Computed properties of MoIr3Co2 (P-6m2)

This crystal was built from MoRu3Co2 (P-6m2; itself made from Ru by substitution) by replacing Ru by Cu, then replacing Cu by Ir.

How was it computed?
Structure relaxed by r2SCAN in the program VASP. Also run on that structure: PBEsol+SOC (VASP). Relaxed separately: PBEsol (VASP).

Computing times, on virtual CPUs of a shared Intel Xeon server
Method | k-points | One run
r2SCAN (VASP) | 16×16×3 | not given
PBEsol (VASP) | 16×16×3 | not given
PBEsol+SOC (VASP) | 16×16×3 | not given
LAK (VASP) | 16×16×3 | not given
HLE17 (VASP) | 16×16×3 | not given
PBEsol+DMFT (w2dynamics) | 24×24×4 | 18 min on 8 CPUs
One run is the wall time to compute the 6-atom cell from scratch, at fixed geometry with those k-points, plus any analysis of its bands, orbitals and charges, which differs between methods. DMFT's k-points and times are for primitive cells, which can have fewer atoms, and one run covers its bands and all the iterations of its loop.

r2SCAN tends to overstate a metal's moments. The density of states is a broadened average over interpolated bands, and can be 20% or more from the value at the Fermi level itself. Bulk MoIr3Co2 was computed with parallel spins. At its relaxed geometry under PBEsol, the lower of two antiparallel starts ends within 15 meV per magnetic atom, so the true order is left open. That test may not hold for r2SCAN, which finds much larger moments.

Where are the atoms?
The crystal is hexagonal (P-6m2). Its primitive cell in POSCAR format:
MoIr3Co2
1.0
2.7158 0 0
-1.3579 2.3519 0
0 0 12.7446
Co Mo Ir
2 1 3
Direct
0 0 0.6607
0 0 0.3393
0 0 0
0.3333 0.6667 0.8272
0.3333 0.6667 0.1728
0.3333 0.6667 0.5

What does the calculation predict?
Property | r2SCAN | PBEsol | PBEsol+SOC
Formation energy (eV/atom) | −0.079 | −0.056 | n/a
Spin moment per atom (μB) | 0.75 | 0.59 | 0.61
Volume per atom (Å³) | 13.57 | 13.22 | n/a
Density of states at E_F (states/eV per atom) | 0.63 | 0.99 | 0.96

It has no band gap in r2SCAN, and the states at the Fermi level are mainly Co d and Ir d. Dynamical mean-field theory (PBEsol+DMFT in w2dynamics; U = 7.3 eV and J = 0.88 eV on Co d; U = 3.2 eV and J = 0.53 eV on Mo d) describes the paramagnet at 600 K. Such results depend on U and J. The paramagnet is a Fermi liquid. It has a mass enhancement of 2.0 and unscreened d moments of up to 0.9 μB.

What is known of its stability?
At 0 K, the machine-learned potential PET-OMat-S finds no imaginary vibration at the zone centre.